Monoclinic Pd4Te3SeBr8 from first principles

Pd4Te3SeBr8 was modelled from PdTeI2 (P-1) by replacing 25% of the Te by Se in an ordered pattern, then replacing I by Br.

Structure relaxed by r2SCAN+D3(BJ) in the program VASP. Also run on that structure: the hybrid HSE06+D3(BJ) (VASP).

Computing times, on virtual CPUs of a shared Intel Xeon server
Method | k-points | One run
r2SCAN+D3(BJ) (VASP) | 4×4×3 | not given
r2SCAN+D3(BJ) (GPAW) | 4×4×3 | 26 min on 8 CPUs
r2SCAN+rVV10 (VASP) | 4×4×3 | not given
SOGGA11-X (VASP) | 2×2×2 | not given
HSE06+D3(BJ) (VASP) | 2×2×2 | not given
One run is the wall time to compute the 16-atom cell from scratch, at fixed geometry with those k-points, plus any analysis of its bands, orbitals and charges, which differs between methods. Semilocal runs correct the energies, forces and stresses of HSE06+D3(BJ) (VASP) for a coarse k-mesh, and a single run's time leaves them out.

Spin-orbit coupling is left out of the properties listed below, though the crystal holds Te. The formation energy's elemental references include the Br2 molecule. The HSE06+D3(BJ) k-mesh is coarse, which can put its gap about 0.1 eV off.

The crystal is monoclinic (Cm). Its primitive cell in POSCAR format:
Pd4Te3SeBr8
1.0
6.7737 3.862 -0.187
-6.7737 3.862 0.187
-3.5288 0 8.0418
Pd Se Te Br
4 1 3 8
Direct
0.2403 0.5097 0.4779
0.751 0.999 0.4868
0.2666 0.0052 0.5168
0.7448 0.4834 0.5168
0.5512 0.1988 0.3777
0.0311 0.7189 0.2984
0.9631 0.2845 0.6685
0.4655 0.7869 0.6685
0.4379 0.3121 0.707
0.9646 0.7854 0.666
0.0544 0.2073 0.312
0.5427 0.6956 0.312
0.7213 0.0287 0.9249
0.2389 0.5111 0.9273
0.7806 0.5041 0.0698
0.2459 0.9694 0.0698

Band gap (eV): r2SCAN+D3(BJ) gives 0.62, HSE06+D3(BJ) gives 0.94
Formation energy (eV/atom): r2SCAN+D3(BJ) gives −0.546
Volume per atom (Å³): r2SCAN+D3(BJ) gives 25.98
Harmonic-mean hole mass (m_e): r2SCAN+D3(BJ) gives 0.82

In r2SCAN+D3(BJ) the gap is indirect; the valence edge is mainly Br p and Pd d. SOGGA11-X typically makes a semiconductor's gap 1.6 eV too wide. The hybrid SOGGA11-X in the program VASP disagrees on the band gap, giving 2.27 eV. Rev-vdW-DF2 in the program VASP disagrees on the band gap, giving 0.37 eV.

At 0 K, the machine-learned potential MACE-MPA-0+D3(BJ) finds a vibration that is very soft or unstable.